Crystal record: Ga3NSbAs (Cc)

This crystal was derived from Ga3NAs2 (Imm2; itself made from GaAs by substitution) by replacing 50% of the As by Sb in an ordered pattern.

Method
The geometry is from PBEsol (our DFT code, 420 eV cutoff) under symmetry constraints. Values from the hybrid HSE06 (our DFT code), the machine-learned potential PET-OMAD-S and r2SCAN (our DFT code) follow a separate relaxation.

Computing times, on virtual CPUs of a shared AMD EPYC server
Method | k-points | One run
PBEsol (our DFT code) | 5×6×6 | 1.9 min on 1 CPU
r2SCAN (our DFT code) | 5×6×6 | 1.7 min on 1 CPU
HSE06 (our DFT code) | 5×6×6 | 3 min on 8 CPUs
HSE06 (VASP) | 6×6×6 | not given
PET-OMAD-S | n/a | under 1 s on 1 CPU
One run is the wall time to compute the 12-atom cell from scratch, at fixed geometry with those k-points, plus any analysis of its bands, orbitals and charges, which differs between methods. HSE06 (VASP) takes its exact exchange from every second k-point along each axis.

HSE06 tends to make a metal's bands too wide and its moments too large, so a GGA is often nearer to measurement. The density of states is a broadened average over interpolated bands, and can be 20% or more from the value at the Fermi level itself.

Structure
The crystal is monoclinic (Cc). Its primitive cell in POSCAR format:
Ga3NSbAs
1.0
3.8261 0 -5.3545
3.8325 0 5.3591
-1.9162 -5.7924 -2.6795
N Ga Sb As
2 6 2 2
Direct
0.126 0.3676 0.9862
0.626 0.8814 0.0138
0.5267 0.867 0.7463
0.0133 0.3196 0.7072
0.0267 0.6207 0.2537
0.5133 0.1124 0.2928
0.9647 0.0411 0.0114
0.4647 0.5297 0.9886
0.1204 0.7112 0.6652
0.6204 0.546 0.3348
0.6239 0.2153 0.6774
0.1239 0.038 0.3226

Stability
At 0 K, PBEsol finds no imaginary vibration at the zone centre. Its PBEsol energy of mixing from Ga3NAs2 and Ga3NSb2 in the Imm2 structure is +17 meV/atom.

Properties
Property | PBEsol | HSE06 | PET-OMAD-S | r2SCAN
Formation energy (eV/atom) | −0.118 | −0.158 | −0.134 | −0.189
Volume per atom (Å³) | 19.80 | 19.99 | 19.71 | 19.98
Bulk modulus (GPa) | 78 | n/a | 76 | 81
Density of states within 0.4 eV of E_F (states/eV per atom) | 0.10 | 0.04 | n/a | 0.07
Shear modulus (GPa) | 43 | n/a | 45 | 49
Debye temperature from elasticity (K) | 331 | n/a | 340 | 353

It has no band gap in PBEsol. It has none in HSE06 either.